Relaxed structures: GaAl5N3As3

One point defect at a time was put into GaAl5N3As3: N vacancy (site 1 of 3); Al vacancy (next to 5 As). The perfect cell has 24 atoms. Its lattice was held, and the atoms relaxed.

GaAl5N3As3 (P1), relaxed in r2SCAN (VASP):
24
Lattice="-0.028 -3.3428 5.1886 0.028 -3.3428 -5.1886 10.7849 1.6714 -0.0449" pbc="T T T"
Al 2.356 -3.342 -2.727
Al 10.408 -3.344 -2.253
Ga 5.208 -1.669 -2.331
Al 10.408 -0.001 -2.253
As 8.52 -1.673 -2.184
N 1.551 -5.014 -2.067
N 1.551 -1.671 -2.067
N 4.078 -3.341 -2.018
Al 1.682 -5.014 -0.166
Al 4.193 -3.342 -0.163
Al 1.682 -1.671 -0.166
Al 4.193 0.001 -0.163
As 5.827 -5.013 0.444
Al 8.382 -5.016 0.369
As 5.827 -1.67 0.444
Al 8.382 -1.674 0.369
N 2.42 -3.343 0.527
As 10.15 -3.345 0.469
N 2.42 0 0.527
As 10.15 -0.002 0.469
Al 2.328 -3.342 2.461
Ga 5.18 -1.669 2.858
As 8.492 -1.673 3.004
N 4.05 -3.341 3.17

GaAl5N3As3 (P1), relaxed in PBEsol (VASP):
24
Lattice="-0.0201 -3.2635 5.1902 0.0201 -3.2635 -5.1902 10.9072 1.6317 -0.0278" pbc="T T T"
Al 2.398 -3.264 -2.722
Ga 5.335 -1.632 -2.308
Al 10.518 -3.264 -2.207
As 8.499 -1.632 -2.181
Al 10.518 0 -2.207
N 1.559 -4.896 -2.064
N 1.559 -1.632 -2.064
N 4.14 -3.264 -2.028
Al 1.71 -4.895 -0.166
Al 4.206 -3.263 -0.167
Al 1.71 -1.632 -0.166
Al 4.206 0 -0.167
As 5.915 -4.895 0.445
Al 8.456 -4.895 0.372
As 5.915 -1.631 0.445
Al 8.456 -1.631 0.372
N 2.451 -3.263 0.538
As 10.3 -3.263 0.487
N 2.451 0 0.538
As 10.3 0.001 0.487
Al 2.378 -3.264 2.468
Ga 5.315 -1.632 2.882
As 8.479 -1.632 3.009
N 4.12 -3.264 3.162

A neutral N vacancy (site 1 of 3) in GaAl5N3As3 (P1), 24-atom cell, relaxed in r2SCAN (VASP):
23
Lattice="-0.028 -3.3428 5.1886 0.028 -3.3428 -5.1886 10.7849 1.6714 -0.0449" pbc="T T T"
N 2.471 -3.318 -4.647
Al 2.335 -3.257 -2.726
Al 10.424 -3.334 -2.264
Al 10.397 0.084 -2.261
Ga 4.807 -1.856 -2.2
As 8.64 -1.645 -2.192
N 1.588 -4.95 -2.076
N 1.542 -1.597 -2.073
Al 1.688 -4.989 -0.169
Al 4.25 -3.503 -0.197
Al 1.715 -1.645 -0.171
Al 4.236 0.046 -0.147
As 5.813 -1.749 0.136
Al 8.378 -1.668 0.331
Al 8.358 -5.023 0.406
As 10.14 -3.345 0.45
N 2.456 -3.333 0.497
As 10.155 0.004 0.456
As 5.798 -5.099 0.828
Al 2.357 -3.283 2.444
Ga 5.326 -1.771 2.786
As 8.444 -1.629 3
N 4.05 -3.311 3.187

A neutral N vacancy (site 1 of 3) in GaAl5N3As3 (P1), 24-atom cell, relaxed in PBEsol (VASP):
23
Lattice="-0.0201 -3.2635 5.1902 0.0201 -3.2635 -5.1902 10.9072 1.6317 -0.0278" pbc="T T T"
N 2.477 -3.259 -4.614
Al 2.362 -3.257 -2.697
Al 10.528 -3.311 -2.226
Ga 5.368 -1.634 -2.228
As 8.607 -1.638 -2.197
Al 10.524 0.051 -2.222
N 1.576 -4.907 -2.06
N 1.575 -1.608 -2.062
Al 4.17 -3.283 -0.412
Al 1.702 -4.893 -0.15
Al 1.716 -1.629 -0.155
Al 4.218 0.013 -0.126
Al 8.406 -4.904 0.373
Al 8.39 -1.622 0.352
As 5.849 -4.851 0.508
N 2.471 -3.264 0.518
As 10.26 -3.258 0.465
As 5.827 -1.681 0.46
As 10.277 -0.004 0.464
Al 2.441 -3.257 2.453
Ga 5.425 -1.665 2.952
As 8.456 -1.623 2.993
N 4.153 -3.258 3.206

A neutral Al vacancy (next to 5 As) in GaAl5N3As3 (P1), 24-atom cell, relaxed in r2SCAN (VASP):
23
Lattice="-0.028 -3.3428 5.1886 0.028 -3.3428 -5.1886 10.7849 1.6714 -0.0449" pbc="T T T"
Al 2.358 -3.34 -2.714
Ga 5.095 -1.674 -2.534
Al 10.426 -3.323 -2.282
Al 10.42 -0.02 -2.283
N 1.583 -5.01 -2.039
N 4.112 -3.319 -1.999
N 1.571 -1.675 -2.043
As 8.511 -1.674 -2.015
Al 1.646 -5.042 -0.115
Al 4.181 -3.367 -0.123
Al 1.652 -1.644 -0.119
Al 4.232 0.027 -0.143
As 5.936 -4.998 0.383
As 10.107 -3.772 0.435
Al 8.433 -1.68 0.407
As 10.11 0.422 0.438
As 5.826 -1.682 0.512
N 2.392 -3.343 0.551
N 2.483 -0.001 0.55
Al 2.319 -3.345 2.484
Ga 5.086 -1.665 2.808
As 8.53 -1.669 2.862
N 4.087 -3.363 3.171

A neutral Al vacancy (next to 5 As) in GaAl5N3As3 (P1), 24-atom cell, relaxed in PBEsol (VASP):
23
Lattice="-0.0201 -3.2635 5.1902 0.0201 -3.2635 -5.1902 10.9072 1.6317 -0.0278" pbc="T T T"
Al 2.383 -3.264 -2.71
Ga 5.231 -1.635 -2.416
Al 10.537 -3.253 -2.254
Al 10.54 -0.011 -2.253
As 8.551 -1.631 -2.063
N 1.569 -4.892 -2.04
N 4.136 -3.26 -2.005
N 1.57 -1.635 -2.042
Al 4.231 0.043 -0.151
Al 1.64 -4.914 -0.12
Al 4.19 -3.306 -0.132
Al 1.663 -1.613 -0.124
As 6.074 -4.882 0.419
Al 8.595 -1.627 0.404
As 10.231 0.377 0.448
As 10.213 -3.649 0.45
As 5.947 -1.643 0.459
N 2.421 -3.268 0.558
N 2.493 0.004 0.556
Al 2.355 -3.264 2.488
Ga 5.224 -1.627 2.834
As 8.548 -1.632 2.91
N 4.119 -3.266 3.167
